Relaxed structures: Bi2In2S5O

Biaxial strain was applied to Bi2In2S5O in the (010) plane. Positive strain is tensile. Indices refer to the conventional cell of the ordered crystal (P1). The atoms and the rest of the lattice relaxed, so that the only stress is the imposed one.

Bi2In2S5O (P1), relaxed in r2SCAN+SOC:
10
Lattice="3.1397 2.8254 -5.9431 -0.7429 -2.9187 -5.9523 -3.7429 2.8231 -5.9407" pbc="T T T"
Bi -1.354 1.99 -15.273
In -0.866 1.905 -11.435
S 1.627 1.801 -10.664
S -1.642 -0.356 -10.393
O -1.815 3.21 -10.056
S 0.535 3.241 -7.499
S 0.745 -0.669 -7.185
S -3.127 1.004 -7.222
In -0.764 1.211 -6.546
Bi -0.068 0.312 -2.91

Bi2In2S5O (P1), -0.75% biaxial strain in the (010) plane, relaxed in r2SCAN:
10
Lattice="3.1097 2.8273 -6.0012 -0.7412 -2.8809 -5.9945 -3.7008 2.8144 -6.0004" pbc="T T T"
Bi -1.329 2.069 -15.398
In -0.853 1.923 -11.538
S 1.588 1.737 -10.688
S -1.672 -0.355 -10.501
O -1.785 3.234 -10.163
S 0.566 3.252 -7.547
S -3.101 1.017 -7.292
S 0.707 -0.667 -7.228
In -0.735 1.262 -6.666
Bi -0.048 0.332 -2.96

Bi2In2S5O (P1), -0.75% biaxial strain in the (010) plane, relaxed in PBEsol:
10
Lattice="3.0922 2.7771 -5.945 -0.7296 -2.8756 -5.9562 -3.6859 2.7772 -5.9413" pbc="T T T"
Bi -1.297 2.025 -15.277
In -0.848 1.868 -11.431
S 1.601 1.722 -10.638
S -1.679 -0.375 -10.406
O -1.792 3.195 -10.083
S 0.557 3.183 -7.475
S -3.099 0.965 -7.251
S 0.721 -0.714 -7.169
In -0.74 1.184 -6.574
Bi -0.04 0.341 -2.908

Bi2In2S5O (P1), -0.75% biaxial strain in the (010) plane, relaxed in r2SCAN+SOC:
10
Lattice="3.119 2.7969 -5.9975 -0.7344 -2.9046 -6.012 -3.7116 2.7945 -5.9917" pbc="T T T"
Bi -1.33 1.965 -15.399
In -0.858 1.889 -11.553
S 1.619 1.763 -10.757
S -1.637 -0.363 -10.502
O -1.792 3.186 -10.158
S 0.551 3.2 -7.555
S -3.103 0.99 -7.289
S 0.733 -0.695 -7.248
In -0.749 1.191 -6.596
Bi -0.068 0.308 -2.948

Bi2In2S5O (P1), -1.5% biaxial strain in the (010) plane, relaxed in r2SCAN:
10
Lattice="3.0887 2.7938 -6.0533 -0.7331 -2.8712 -6.0563 -3.6704 2.7809 -6.0499" pbc="T T T"
Bi -1.306 2.024 -15.525
In -0.848 1.898 -11.659
S 1.582 1.705 -10.788
S -1.664 -0.365 -10.608
O -1.764 3.201 -10.265
S 0.58 3.202 -7.602
S -3.078 0.999 -7.359
S 0.698 -0.7 -7.294
In -0.724 1.227 -6.703
Bi -0.049 0.325 -2.994

Bi2In2S5O (P1), -1.5% biaxial strain in the (010) plane, relaxed in PBEsol:
10
Lattice="3.0715 2.7427 -6.0029 -0.7213 -2.8673 -6.0243 -3.6553 2.7428 -5.9964" pbc="T T T"
Bi -1.275 1.975 -15.415
In -0.842 1.843 -11.562
S 1.595 1.686 -10.747
S -1.672 -0.388 -10.527
O -1.77 3.159 -10.194
S 0.573 3.135 -7.535
S -3.075 0.946 -7.327
S 0.711 -0.749 -7.243
In -0.728 1.151 -6.621
Bi -0.042 0.333 -2.947

Bi2In2S5O (P1), -1.5% biaxial strain in the (010) plane, relaxed in r2SCAN+SOC:
10
Lattice="3.0978 2.7683 -6.052 -0.7266 -2.89 -6.0714 -3.6812 2.7659 -6.044" pbc="T T T"
Bi -1.308 1.939 -15.527
In -0.852 1.872 -11.673
S 1.61 1.725 -10.851
S -1.634 -0.37 -10.611
O -1.77 3.162 -10.263
S 0.565 3.16 -7.612
S -3.08 0.978 -7.356
S 0.72 -0.721 -7.312
In -0.735 1.171 -6.646
Bi -0.068 0.305 -2.986

Bi2In2S5O (P1), -2.25% biaxial strain in the (010) plane, relaxed in r2SCAN:
10
Lattice="3.0669 2.7624 -6.1059 -0.7258 -2.8595 -6.1171 -3.6407 2.7496 -6.1007" pbc="T T T"
Bi -1.285 1.984 -15.653
In -0.844 1.877 -11.78
S 1.575 1.675 -10.888
S -1.657 -0.373 -10.715
O -1.744 3.171 -10.368
S 0.592 3.156 -7.66
S 0.686 -0.729 -7.36
S -3.057 0.984 -7.427
In -0.714 1.197 -6.741
Bi -0.05 0.32 -3.028

Bi2In2S5O (P1), -2.25% biaxial strain in the (010) plane, relaxed in PBEsol:
10
Lattice="3.0497 2.7127 -6.0611 -0.7143 -2.8546 -6.0896 -3.626 2.7128 -6.0531" pbc="T T T"
Bi -1.257 1.939 -15.552
In -0.837 1.824 -11.692
S 1.588 1.652 -10.854
S -1.666 -0.395 -10.646
O -1.75 3.13 -10.305
S 0.586 3.093 -7.598
S -3.053 0.935 -7.401
S 0.698 -0.778 -7.314
In -0.718 1.125 -6.67
Bi -0.044 0.329 -2.989

Bi2In2S5O (P1), -2.25% biaxial strain in the (010) plane, relaxed in r2SCAN+SOC:
10
Lattice="3.0757 2.7408 -6.1067 -0.7195 -2.8745 -6.1307 -3.6516 2.7384 -6.0971" pbc="T T T"
Bi -1.288 1.915 -15.655
In -0.847 1.857 -11.793
S 1.601 1.691 -10.947
S -1.63 -0.374 -10.72
O -1.75 3.139 -10.368
S 0.579 3.121 -7.671
S 0.706 -0.746 -7.376
S -3.058 0.969 -7.423
In -0.723 1.151 -6.695
Bi -0.068 0.302 -3.024

Bi2In2S5O (P1), -2.25% biaxial strain in the (010) plane, other dimensions held, relaxed in r2SCAN:
10
Lattice="3.0593 2.7982 -5.9482 -0.7335 -2.8238 -5.9309 -3.6483 2.7854 -5.9514" pbc="T T T"
Bi -1.31 2.09 -15.297
In -0.844 1.911 -11.455
S 1.579 1.749 -10.64
S -1.627 -0.29 -10.345
O -1.784 3.229 -10.113
S 0.534 3.18 -7.512
S 0.697 -0.663 -7.171
S -3.081 1.033 -7.189
In -0.732 1.222 -6.535
Bi -0.044 0.337 -2.894

Bi2In2S5O (P1), -2.25% biaxial strain in the (010) plane, other dimensions held, relaxed in PBEsol:
10
Lattice="3.042 2.7488 -5.8864 -0.722 -2.8186 -5.8866 -3.6337 2.7488 -5.8867" pbc="T T T"
Bi -1.285 2.046 -15.16
In -0.837 1.857 -11.333
S 1.586 1.72 -10.565
S -1.633 -0.313 -10.24
O -1.797 3.192 -10.029
S 0.528 3.119 -7.432
S 0.711 -0.707 -7.1
S -3.072 0.979 -7.144
In -0.731 1.16 -6.451
Bi -0.039 0.342 -2.844

Bi2In2S5O (P1), -2.25% biaxial strain in the (010) plane, other dimensions held, relaxed in r2SCAN+SOC:
10
Lattice="3.0692 2.7617 -5.9431 -0.726 -2.8536 -5.9522 -3.6582 2.7593 -5.9405" pbc="T T T"
Bi -1.31 1.985 -15.302
In -0.849 1.864 -11.465
S 1.596 1.732 -10.671
S -1.612 -0.324 -10.359
O -1.789 3.176 -10.112
S 0.535 3.133 -7.503
S 0.715 -0.7 -7.19
S -3.07 0.994 -7.195
In -0.73 1.165 -6.495
Bi -0.06 0.313 -2.887
